Relaxed structures: Cu2HgSiSeTe3

In Cu2HgSiSeTe3, every Hg atom was replaced by Mg or Cd. Each began in the structure of Cu2HgSiSeTe3, and the atoms and the lattice relaxed within its symmetry.

Cu2HgSiSeTe3 (Cm), relaxed in BEEF-vdW (VASP):
{"group": "Cm", "cell": {"a": 8.768, "b": 8.778, "c": 7.277, "beta": 126.35}, "sites": [["Cu", "4b", 0.0053, 0.2362, 0.9998], ["Hg", "2a", 0.4955, 0, 0.5058], ["Se", "2a", 0.4056, 0.5, 0.7682], ["Si", "2a", 0.4978, 0.5, 0.5251], ["Te", "2a", 0.3636, 0, 0.7911], ["Te", "4b", 0.3718, 0.2761, 0.2411]]}

Cu2HgSiSeTe3 (Cm), relaxed in LDA (CP2K):
{"group": "Cm", "cell": {"a": 8.432, "b": 8.459, "c": 7.081, "beta": 125.74}, "sites": [["Cu", "4b", 0.0011, 0.2363, 0.9975], ["Hg", "2a", 0.0109, 0.5, 0.5151], ["Se", "2a", 0.4049, 0.5, 0.775], ["Si", "2a", 0.4953, 0.5, 0.5211], ["Te", "2a", 0.3671, 0, 0.788], ["Te", "4b", 0.368, 0.2704, 0.2388]]}

Cu2CdSiSeTe3 (Cm), relaxed in BEEF-vdW (VASP):
{"group": "Cm", "cell": {"a": 8.697, "b": 8.735, "c": 7.279, "beta": 125.9}, "sites": [["Cd", "2a", 0.0115, 0.5, 0.517], ["Cu", "4b", 0.0015, 0.2374, 0.9987], ["Se", "2a", 0.4049, 0.5, 0.7676], ["Si", "2a", 0.4953, 0.5, 0.5192], ["Te", "2a", 0.3618, 0, 0.7844], ["Te", "4b", 0.37, 0.2721, 0.243]]}

Cu2CdSiSeTe3 (Cm), relaxed in LDA (CP2K):
{"group": "Cm", "cell": {"a": 8.413, "b": 8.444, "c": 7.082, "beta": 125.62}, "sites": [["Cd", "2a", 0.0158, 0.5, 0.5197], ["Cu", "4b", 0, 0.2365, 0.997], ["Se", "2a", 0.4045, 0.5, 0.7739], ["Si", "2a", 0.4942, 0.5, 0.5186], ["Te", "2a", 0.366, 0, 0.7858], ["Te", "4b", 0.3679, 0.2685, 0.2399]]}
